Relaxed structures: Pt3Al

Biaxial strain was applied to Pt3Al in the (110) plane. Positive strain is tensile. The atoms and the rest of the lattice relaxed, so that the only stress is the imposed one.

Pt3Al (Pm-3m), relaxed in optB86b-vdW (VASP):
{"group": "Pm-3m", "cell": {"a": 3.901}, "sites": [["Al", "1a", 0, 0, 0], ["Pt", "3c", 0, 0.5, 0.5]]}

Pt3Al (Pm-3m), relaxed in r2SCAN-L (VASP):
{"group": "Pm-3m", "cell": {"a": 3.916}, "sites": [["Al", "1a", 0, 0, 0], ["Pt", "3c", 0, 0.5, 0.5]]}

Pt3Al (Pm-3m), -1.6% biaxial strain in the (110) plane, relaxed in r2SCAN-L (VASP):
{"group": "Cmmm", "cell": {"a": 5.45, "b": 5.631, "c": 3.854}, "sites": [["Al", "2a", 0, 0, 0], ["Pt", "2b", 0, 0.5, 0], ["Pt", "4f", 0.25, 0.25, 0.5]]}

Pt3Al (Pm-3m), -1.6% biaxial strain in the (110) plane, relaxed in r2SCAN+SOC (our DFT code):
{"group": "Cmmm", "cell": {"a": 5.409, "b": 5.584, "c": 3.824}, "sites": [["Al", "2a", 0, 0, 0], ["Pt", "2b", 0, 0.5, 0], ["Pt", "4f", 0.25, 0.25, 0.5]]}

Pt3Al (Pm-3m), -1.6% biaxial strain in the (110) plane, relaxed in HISS+SOC (our DFT code):
{"group": "Cmmm", "cell": {"a": 5.376, "b": 5.552, "c": 3.801}, "sites": [["Al", "2a", 0, 0, 0], ["Pt", "2b", 0, 0.5, 0], ["Pt", "4f", 0.25, 0.25, 0.5]]}

Pt3Al (Pm-3m), -0.8% biaxial strain in the (110) plane, relaxed in r2SCAN-L (VASP):
{"group": "Cmmm", "cell": {"a": 5.494, "b": 5.581, "c": 3.885}, "sites": [["Al", "2a", 0, 0, 0], ["Pt", "2b", 0, 0.5, 0], ["Pt", "4f", 0.25, 0.25, 0.5]]}

Pt3Al (Pm-3m), -0.8% biaxial strain in the (110) plane, relaxed in r2SCAN+SOC (our DFT code):
{"group": "Cmmm", "cell": {"a": 5.453, "b": 5.537, "c": 3.856}, "sites": [["Al", "2a", 0, 0, 0], ["Pt", "2b", 0, 0.5, 0], ["Pt", "4f", 0.25, 0.25, 0.5]]}

Pt3Al (Pm-3m), -0.8% biaxial strain in the (110) plane, relaxed in HISS+SOC (our DFT code):
{"group": "Cmmm", "cell": {"a": 5.419, "b": 5.507, "c": 3.832}, "sites": [["Al", "2a", 0, 0, 0], ["Pt", "2b", 0, 0.5, 0], ["Pt", "4f", 0.25, 0.25, 0.5]]}

Pt3Al (Pm-3m), +0.8% biaxial strain in the (110) plane, relaxed in r2SCAN-L (VASP):
{"group": "Cmmm", "cell": {"a": 5.502, "b": 5.583, "c": 3.948}, "sites": [["Al", "2a", 0, 0, 0], ["Pt", "2b", 0, 0.5, 0], ["Pt", "4f", 0.25, 0.25, 0.5]]}

Pt3Al (Pm-3m), +0.8% biaxial strain in the (110) plane, relaxed in r2SCAN+SOC (our DFT code):
{"group": "Cmmm", "cell": {"a": 5.46, "b": 5.54, "c": 3.918}, "sites": [["Al", "2a", 0, 0, 0], ["Pt", "2b", 0, 0.5, 0], ["Pt", "4f", 0.25, 0.25, 0.5]]}

Pt3Al (Pm-3m), +0.8% biaxial strain in the (110) plane, relaxed in HISS+SOC (our DFT code):
{"group": "Cmmm", "cell": {"a": 5.425, "b": 5.507, "c": 3.894}, "sites": [["Al", "2a", 0, 0, 0], ["Pt", "2b", 0, 0.5, 0], ["Pt", "4f", 0.25, 0.25, 0.5]]}

Pt3Al (Pm-3m), +1.6% biaxial strain in the (110) plane, relaxed in optB86b-vdW (VASP):
{"group": "Cmmm", "cell": {"a": 5.449, "b": 5.605, "c": 3.963}, "sites": [["Al", "2a", 0, 0, 0], ["Pt", "2b", 0, 0.5, 0], ["Pt", "4f", 0.25, 0.25, 0.5]]}

Pt3Al (Pm-3m), +1.6% biaxial strain in the (110) plane, relaxed in r2SCAN-L (VASP):
{"group": "Cmmm", "cell": {"a": 5.468, "b": 5.627, "c": 3.979}, "sites": [["Al", "2a", 0, 0, 0], ["Pt", "2b", 0, 0.5, 0], ["Pt", "4f", 0.25, 0.25, 0.5]]}

Pt3Al (Pm-3m), +1.6% biaxial strain in the (110) plane, relaxed in r2SCAN+SOC (our DFT code):
{"group": "Cmmm", "cell": {"a": 5.428, "b": 5.584, "c": 3.949}, "sites": [["Al", "2a", 0, 0, 0], ["Pt", "2b", 0, 0.5, 0], ["Pt", "4f", 0.25, 0.25, 0.5]]}

Pt3Al (Pm-3m), +1.6% biaxial strain in the (110) plane, relaxed in HISS+SOC (our DFT code):
{"group": "Cmmm", "cell": {"a": 5.395, "b": 5.55, "c": 3.925}, "sites": [["Al", "2a", 0, 0, 0], ["Pt", "2b", 0, 0.5, 0], ["Pt", "4f", 0.25, 0.25, 0.5]]}

Pt3Al (Pm-3m), +1.6% biaxial strain in the (110) plane, other dimensions held, relaxed in r2SCAN-L (VASP):
{"group": "Cmmm", "cell": {"a": 5.539, "b": 5.627, "c": 3.979}, "sites": [["Al", "2a", 0, 0, 0], ["Pt", "2b", 0, 0.5, 0], ["Pt", "4f", 0.25, 0.25, 0.5]]}

Pt3Al (Pm-3m), +1.6% biaxial strain in the (110) plane, other dimensions held, relaxed in r2SCAN+SOC (our DFT code):
{"group": "Cmmm", "cell": {"a": 5.496, "b": 5.584, "c": 3.949}, "sites": [["Al", "2a", 0, 0, 0], ["Pt", "2b", 0, 0.5, 0], ["Pt", "4f", 0.25, 0.25, 0.5]]}

Pt3Al (Pm-3m), +1.6% biaxial strain in the (110) plane, other dimensions held, relaxed in HISS+SOC (our DFT code):
{"group": "Cmmm", "cell": {"a": 5.463, "b": 5.55, "c": 3.925}, "sites": [["Al", "2a", 0, 0, 0], ["Pt", "2b", 0, 0.5, 0], ["Pt", "4f", 0.25, 0.25, 0.5]]}
